Relaxed structures: In5AlP4As2

Biaxial strain was applied to In5AlP4As2 in the (11-20) plane. Positive strain is tensile. Indices refer to the conventional cell of the ordered crystal (P3m1). The atoms and the rest of the lattice relaxed, so that the only stress is the imposed one.

In5AlP4As2 (P3m1), relaxed in HSE06:
{"group": "P3m1", "cell": {"a": 4.169, "c": 20.459}, "sites": [["Al", "1b", "1/3", "2/3", 0.6642], ["As", "1a", 0, 0, 0.1256], ["As", "1c", "2/3", "1/3", 0.9499], ["In", "1a", 0, 0, 0.5062], ["In", "1a", 0, 0, 0.9971], ["In", "1b", "1/3", "2/3", 0.173], ["In", "1c", "2/3", "1/3", 0.3394], ["In", "1c", "2/3", "1/3", 0.8213], ["P", "1a", 0, 0, 0.6318], ["P", "1b", "1/3", "2/3", 0.2976], ["P", "1b", "1/3", "2/3", 0.7796], ["P", "1c", "2/3", "1/3", 0.4642]]}

In5AlP4As2 (P3m1), +1% biaxial strain in the (11-20) plane, relaxed in HSE06:
{"group": "Cm", "cell": {"a": 7.292, "b": 4.142, "c": 20.663, "beta": 90.0}, "sites": [["Al", "2a", 0.1665, 0.5, 0.3355], ["As", "2a", 0.3326, 0, 0.0502], ["As", "2a", 0.4988, 0.5, 0.8745], ["In", "2a", 0.0008, 0, 0.4936], ["In", "2a", 0.0013, 0, 0.0026], ["In", "2a", 0.1674, 0.5, 0.8268], ["In", "2a", 0.334, 0, 0.6604], ["In", "2a", 0.3349, 0, 0.1785], ["P", "2a", 0.1656, 0.5, 0.7026], ["P", "2a", 0.1664, 0.5, 0.2206], ["P", "2a", 0.3324, 0, 0.536], ["P", "2a", 0.4992, 0.5, 0.3685]]}

In5AlP4As2 (P3m1), +1% biaxial strain in the (11-20) plane, relaxed in PBEsol:
{"group": "Cm", "cell": {"a": 7.268, "b": 4.126, "c": 20.585, "beta": 90.0}, "sites": [["Al", "2a", 0.1666, 0.5, 0.3359], ["As", "2a", 0.3326, 0, 0.0504], ["As", "2a", 0.4986, 0.5, 0.8745], ["In", "2a", 0.0008, 0, 0.4936], ["In", "2a", 0.0013, 0, 0.0026], ["In", "2a", 0.1673, 0.5, 0.8266], ["In", "2a", 0.334, 0, 0.6603], ["In", "2a", 0.3351, 0, 0.1786], ["P", "2a", 0.1655, 0.5, 0.7025], ["P", "2a", 0.1666, 0.5, 0.2207], ["P", "2a", 0.3323, 0, 0.536], ["P", "2a", 0.4992, 0.5, 0.3684]]}

In5AlP4As2 (P3m1), +1% biaxial strain in the (11-20) plane, relaxed in r2SCAN:
{"group": "Cm", "cell": {"a": 7.296, "b": 4.143, "c": 20.68, "beta": 90.0}, "sites": [["Al", "2a", 0.1665, 0.5, 0.3355], ["As", "2a", 0.3326, 0, 0.0502], ["As", "2a", 0.4988, 0.5, 0.8746], ["In", "2a", 0.0008, 0, 0.4936], ["In", "2a", 0.0013, 0, 0.0026], ["In", "2a", 0.1674, 0.5, 0.8269], ["In", "2a", 0.334, 0, 0.6604], ["In", "2a", 0.335, 0, 0.1783], ["P", "2a", 0.1656, 0.5, 0.7027], ["P", "2a", 0.1665, 0.5, 0.2206], ["P", "2a", 0.3324, 0, 0.5361], ["P", "2a", 0.4992, 0.5, 0.3684]]}

In5AlP4As2 (P3m1), +2% biaxial strain in the (11-20) plane, relaxed in HSE06:
{"group": "Cm", "cell": {"a": 7.365, "b": 4.117, "c": 20.868, "beta": 90.0}, "sites": [["Al", "2a", 0.1662, 0.5, 0.3352], ["As", "2a", 0.332, 0, 0.0503], ["As", "2a", 0.4978, 0.5, 0.8746], ["In", "2a", 0.0016, 0, 0.4935], ["In", "2a", 0.0023, 0, 0.0025], ["In", "2a", 0.1681, 0.5, 0.8267], ["In", "2a", 0.3347, 0, 0.6602], ["In", "2a", 0.336, 0, 0.1783], ["P", "2a", 0.1648, 0.5, 0.7028], ["P", "2a", 0.166, 0.5, 0.2207], ["P", "2a", 0.3318, 0, 0.5363], ["P", "2a", 0.4987, 0.5, 0.3688]]}

In5AlP4As2 (P3m1), +2% biaxial strain in the (11-20) plane, relaxed in PBEsol:
{"group": "Cm", "cell": {"a": 7.34, "b": 4.099, "c": 20.789, "beta": 90.0}, "sites": [["Al", "2a", 0.1665, 0.5, 0.3357], ["As", "2a", 0.332, 0, 0.0506], ["As", "2a", 0.4972, 0.5, 0.8747], ["In", "2a", 0.0016, 0, 0.4934], ["In", "2a", 0.0028, 0, 0.0024], ["In", "2a", 0.1682, 0.5, 0.8262], ["In", "2a", 0.3346, 0, 0.66], ["In", "2a", 0.3365, 0, 0.1786], ["P", "2a", 0.1644, 0.5, 0.7026], ["P", "2a", 0.1662, 0.5, 0.2209], ["P", "2a", 0.3315, 0, 0.5362], ["P", "2a", 0.4985, 0.5, 0.3688]]}

In5AlP4As2 (P3m1), +2% biaxial strain in the (11-20) plane, relaxed in r2SCAN:
{"group": "Cm", "cell": {"a": 7.368, "b": 4.118, "c": 20.885, "beta": 90.0}, "sites": [["Al", "2a", 0.1662, 0.5, 0.3352], ["As", "2a", 0.332, 0, 0.0503], ["As", "2a", 0.4977, 0.5, 0.8748], ["In", "2a", 0.0016, 0, 0.4934], ["In", "2a", 0.0023, 0, 0.0025], ["In", "2a", 0.1681, 0.5, 0.8268], ["In", "2a", 0.3347, 0, 0.6603], ["In", "2a", 0.3362, 0, 0.1782], ["P", "2a", 0.1647, 0.5, 0.7029], ["P", "2a", 0.1662, 0.5, 0.2208], ["P", "2a", 0.3317, 0, 0.5363], ["P", "2a", 0.4987, 0.5, 0.3686]]}

In5AlP4As2 (P3m1), +3% biaxial strain in the (11-20) plane, relaxed in HSE06:
{"group": "Cm", "cell": {"a": 7.437, "b": 4.095, "c": 21.072, "beta": 90.0}, "sites": [["Al", "2a", 0.1658, 0.5, 0.335], ["As", "2a", 0.3313, 0, 0.0504], ["As", "2a", 0.497, 0.5, 0.8747], ["In", "2a", 0.0024, 0, 0.4934], ["In", "2a", 0.0031, 0, 0.0023], ["In", "2a", 0.1688, 0.5, 0.8265], ["In", "2a", 0.3353, 0, 0.6601], ["In", "2a", 0.3368, 0, 0.1782], ["P", "2a", 0.1642, 0.5, 0.703], ["P", "2a", 0.1655, 0.5, 0.2209], ["P", "2a", 0.3313, 0, 0.5364], ["P", "2a", 0.4983, 0.5, 0.369]]}

In5AlP4As2 (P3m1), +3% biaxial strain in the (11-20) plane, relaxed in PBEsol:
{"group": "Cm", "cell": {"a": 7.412, "b": 4.074, "c": 20.993, "beta": 90.0}, "sites": [["Al", "2a", 0.1661, 0.5, 0.3355], ["As", "2a", 0.3313, 0, 0.0507], ["As", "2a", 0.4964, 0.5, 0.8748], ["In", "2a", 0.0024, 0, 0.4933], ["In", "2a", 0.0039, 0, 0.0022], ["In", "2a", 0.1692, 0.5, 0.8259], ["In", "2a", 0.3353, 0, 0.6597], ["In", "2a", 0.3374, 0, 0.1785], ["P", "2a", 0.1637, 0.5, 0.7027], ["P", "2a", 0.1656, 0.5, 0.2211], ["P", "2a", 0.3308, 0, 0.5363], ["P", "2a", 0.4978, 0.5, 0.369]]}

In5AlP4As2 (P3m1), +3% biaxial strain in the (11-20) plane, relaxed in r2SCAN:
{"group": "Cm", "cell": {"a": 7.44, "b": 4.096, "c": 21.089, "beta": 90.0}, "sites": [["Al", "2a", 0.1657, 0.5, 0.3349], ["As", "2a", 0.3313, 0, 0.0504], ["As", "2a", 0.4969, 0.5, 0.8748], ["In", "2a", 0.0024, 0, 0.4933], ["In", "2a", 0.0032, 0, 0.0023], ["In", "2a", 0.1687, 0.5, 0.8266], ["In", "2a", 0.3353, 0, 0.6601], ["In", "2a", 0.3371, 0, 0.178], ["P", "2a", 0.1641, 0.5, 0.7031], ["P", "2a", 0.1657, 0.5, 0.221], ["P", "2a", 0.3312, 0, 0.5364], ["P", "2a", 0.4983, 0.5, 0.3688]]}

In5AlP4As2 (P3m1), +3% biaxial strain in the (11-20) plane, other dimensions held, relaxed in HSE06:
{"group": "Cm", "cell": {"a": 7.437, "b": 4.169, "c": 21.072, "beta": 90.0}, "sites": [["Al", "2a", 0.166, 0.5, 0.335], ["As", "2a", 0.3321, 0, 0.0501], ["As", "2a", 0.4982, 0.5, 0.8744], ["In", "2a", 0.0015, 0, 0.4937], ["In", "2a", 0.0018, 0, 0.0026], ["In", "2a", 0.168, 0.5, 0.8268], ["In", "2a", 0.3346, 0, 0.6604], ["In", "2a", 0.3353, 0, 0.1783], ["P", "2a", 0.1653, 0.5, 0.7028], ["P", "2a", 0.1659, 0.5, 0.2206], ["P", "2a", 0.3322, 0, 0.5363], ["P", "2a", 0.4991, 0.5, 0.3689]]}

In5AlP4As2 (P3m1), +3% biaxial strain in the (11-20) plane, other dimensions held, relaxed in PBEsol:
{"group": "Cm", "cell": {"a": 7.412, "b": 4.155, "c": 20.993, "beta": 90.0}, "sites": [["Al", "2a", 0.1662, 0.5, 0.3355], ["As", "2a", 0.3321, 0, 0.0504], ["As", "2a", 0.4978, 0.5, 0.8745], ["In", "2a", 0.0014, 0, 0.4937], ["In", "2a", 0.0024, 0, 0.0025], ["In", "2a", 0.1683, 0.5, 0.8262], ["In", "2a", 0.3345, 0, 0.6601], ["In", "2a", 0.3355, 0, 0.1787], ["P", "2a", 0.165, 0.5, 0.7025], ["P", "2a", 0.166, 0.5, 0.2208], ["P", "2a", 0.332, 0, 0.5362], ["P", "2a", 0.4988, 0.5, 0.3689]]}

In5AlP4As2 (P3m1), +3% biaxial strain in the (11-20) plane, other dimensions held, relaxed in r2SCAN:
{"group": "Cm", "cell": {"a": 7.44, "b": 4.17, "c": 21.089, "beta": 90.0}, "sites": [["Al", "2a", 0.166, 0.5, 0.3349], ["As", "2a", 0.3321, 0, 0.0501], ["As", "2a", 0.4981, 0.5, 0.8746], ["In", "2a", 0.0015, 0, 0.4936], ["In", "2a", 0.0019, 0, 0.0026], ["In", "2a", 0.1679, 0.5, 0.8269], ["In", "2a", 0.3346, 0, 0.6604], ["In", "2a", 0.3355, 0, 0.1782], ["P", "2a", 0.1652, 0.5, 0.7029], ["P", "2a", 0.166, 0.5, 0.2207], ["P", "2a", 0.3322, 0, 0.5363], ["P", "2a", 0.4991, 0.5, 0.3687]]}
